Monoclinic K2AgAuO2 from first principles

K2AgAuO2 was modelled from K2AgAuS2 (C2/m) by replacing S by O.

The geometry is from r2SCAN (VASP, 520 eV cutoff) under symmetry constraints. Values from the hybrid HSE06 (VASP), PBEsol (VASP) and r2SCAN+D3(BJ) (VASP) follow a separate relaxation.

Computing times, on virtual CPUs of a shared Intel Xeon server
Method | k-points | One run
r2SCAN (VASP) | 5×5×4 | 3.7 min on 1 CPU
PBEsol (VASP) | 5×5×4 | 1.8 min on 1 CPU
r2SCAN+D3(BJ) (VASP) | 5×5×4 | 4 min on 1 CPU
DSH (VASP) | 3×3×2 | 2.4 min on 4 CPUs
HSE06 (VASP) | 3×3×3 | 5.2 min on 12 CPUs
One run is the wall time to compute the 6-atom cell from scratch, at fixed geometry with those k-points, plus any analysis of its bands, orbitals and charges, which differs between methods. One run of DSH (VASP) leaves out the run for its permittivity. Semilocal runs correct the energies, forces and stresses of HSE06 (VASP) for a coarse k-mesh, and a single run's time leaves them out.

An atom moved by 1.0 Å as the cell relaxed, so its bonds may not be those that it was built with. The cell's proportions changed by 72% as it relaxed. The HSE06 k-mesh is coarse, which can put its gap about 0.05 eV off.

The crystal is monoclinic (C2/m). Its primitive cell in extended XYZ format, in Å:
6
Lattice="5.4671 -2.5333 -0.3981 5.4671 2.5333 -0.3981 -0.8909 0 5.6787" pbc="T T T"
O 0.764 0 4.458
O 9.279 0 0.425
K 3.093 0 1.079
K 6.95 0 3.804
Ag 0 0 0
Au -0.445 0 2.839

K has 3 O at 2.65 to 2.71 Å.

Property | r2SCAN | HSE06 | PBEsol | r2SCAN+D3(BJ)
Band gap (eV) | 1.82 | 2.81 | 1.58 | 1.65
Formation energy (eV/atom) | −0.895 | −0.802 | −0.805 | −0.876
Volume per atom (Å³) | 25.92 | 27.79 | 25.71 | 24.52
Bulk modulus (GPa) | 16 | n/a | 15 | n/a
Harmonic-mean electron mass (m_e) | 1.030 | 0.731 | n/a | 0.911
Harmonic-mean hole mass (m_e) | n/a | 0.95 | n/a | n/a
Shear modulus (GPa) | 7 | n/a | 7 | n/a

In r2SCAN the gap is direct; the valence edge is mainly Au d, Ag d and O p. The hybrid DSH in the program VASP disagrees on the band gap, giving 4.06 eV. The machine-learned potential SevenNet-0 has no result, as it relaxes the parent to another structure.

At 0 K, PBEsol finds no imaginary vibration at the zone centre.